Relaxed structures: Hf2ZrNbO8

Biaxial strain was applied to Hf2ZrNbO8 in the (001) plane. Positive strain is tensile. Indices refer to the conventional cell of the ordered crystal (Pmm2). On the tetragonal axes of the simpler crystal in which Nb and Hf aren't told apart, (001) is of the type {001}. The atoms and the rest of the lattice relaxed, so that the only stress is the imposed one.

Hf2ZrNbO8 (Pmm2), -2% biaxial strain in the (001) plane, relaxed in PBEsol (VASP):
{"group": "Pmm2", "cell": {"a": 3.484, "b": 3.485, "c": 10.3}, "sites": [["Hf", "1a", 0, 0, 0.4981], ["Hf", "1d", 0.5, 0.5, 0.7491], ["Nb", "1d", 0.5, 0.5, 0.2508], ["O", "1b", 0, 0.5, 0.1073], ["O", "1b", 0, 0.5, 0.3501], ["O", "1b", 0, 0.5, 0.6009], ["O", "1b", 0, 0.5, 0.8519], ["O", "1c", 0.5, 0, 0.1521], ["O", "1c", 0.5, 0, 0.3949], ["O", "1c", 0.5, 0, 0.6461], ["O", "1c", 0.5, 0, 0.8969], ["Zr", "1a", 0, 0, 0.0019]]}

Hf2ZrNbO8 (Pmm2), -1% biaxial strain in the (001) plane, relaxed in PBEsol (VASP):
{"group": "Pmm2", "cell": {"a": 3.52, "b": 3.52, "c": 10.243}, "sites": [["Hf", "1a", 0, 0, 0.498], ["Hf", "1d", 0.5, 0.5, 0.7492], ["Nb", "1d", 0.5, 0.5, 0.2507], ["O", "1b", 0, 0.5, 0.107], ["O", "1b", 0, 0.5, 0.3496], ["O", "1b", 0, 0.5, 0.6004], ["O", "1b", 0, 0.5, 0.8515], ["O", "1c", 0.5, 0, 0.1524], ["O", "1c", 0.5, 0, 0.3952], ["O", "1c", 0.5, 0, 0.6465], ["O", "1c", 0.5, 0, 0.8974], ["Zr", "1a", 0, 0, 0.002]]}

Hf2ZrNbO8 (Pmm2), +1% biaxial strain in the (001) plane, relaxed in PBEsol (VASP):
{"group": "Pmm2", "cell": {"a": 3.591, "b": 3.591, "c": 10.148}, "sites": [["Hf", "1a", 0, 0, 0.4978], ["Hf", "1d", 0.5, 0.5, 0.7492], ["Nb", "1d", 0.5, 0.5, 0.2506], ["O", "1b", 0, 0.5, 0.1058], ["O", "1b", 0, 0.5, 0.3483], ["O", "1b", 0, 0.5, 0.5991], ["O", "1b", 0, 0.5, 0.8504], ["O", "1c", 0.5, 0, 0.1535], ["O", "1c", 0.5, 0, 0.3963], ["O", "1c", 0.5, 0, 0.6478], ["O", "1c", 0.5, 0, 0.8988], ["Zr", "1a", 0, 0, 0.0022]]}

Hf2ZrNbO8 (Pmm2), +2% biaxial strain in the (001) plane, relaxed in PBEsol (VASP):
{"group": "Pmm2", "cell": {"a": 3.627, "b": 3.627, "c": 10.109}, "sites": [["Hf", "1a", 0, 0, 0.4978], ["Hf", "1d", 0.5, 0.5, 0.7492], ["Nb", "1d", 0.5, 0.5, 0.2506], ["O", "1b", 0, 0.5, 0.1051], ["O", "1b", 0, 0.5, 0.3476], ["O", "1b", 0, 0.5, 0.5983], ["O", "1b", 0, 0.5, 0.8497], ["O", "1c", 0.5, 0, 0.1542], ["O", "1c", 0.5, 0, 0.397], ["O", "1c", 0.5, 0, 0.6486], ["O", "1c", 0.5, 0, 0.8997], ["Zr", "1a", 0, 0, 0.0022]]}

Hf2ZrNbO8 (Pmm2), +2% biaxial strain in the (001) plane, other dimensions held, relaxed in PBEsol (VASP):
{"group": "Pmm2", "cell": {"a": 3.627, "b": 3.627, "c": 10.192}, "sites": [["Hf", "1a", 0, 0, 0.4978], ["Hf", "1d", 0.5, 0.5, 0.7492], ["Nb", "1d", 0.5, 0.5, 0.2506], ["O", "1b", 0, 0.5, 0.1037], ["O", "1b", 0, 0.5, 0.3463], ["O", "1b", 0, 0.5, 0.597], ["O", "1b", 0, 0.5, 0.8483], ["O", "1c", 0.5, 0, 0.1556], ["O", "1c", 0.5, 0, 0.3984], ["O", "1c", 0.5, 0, 0.6499], ["O", "1c", 0.5, 0, 0.901], ["Zr", "1a", 0, 0, 0.0022]]}
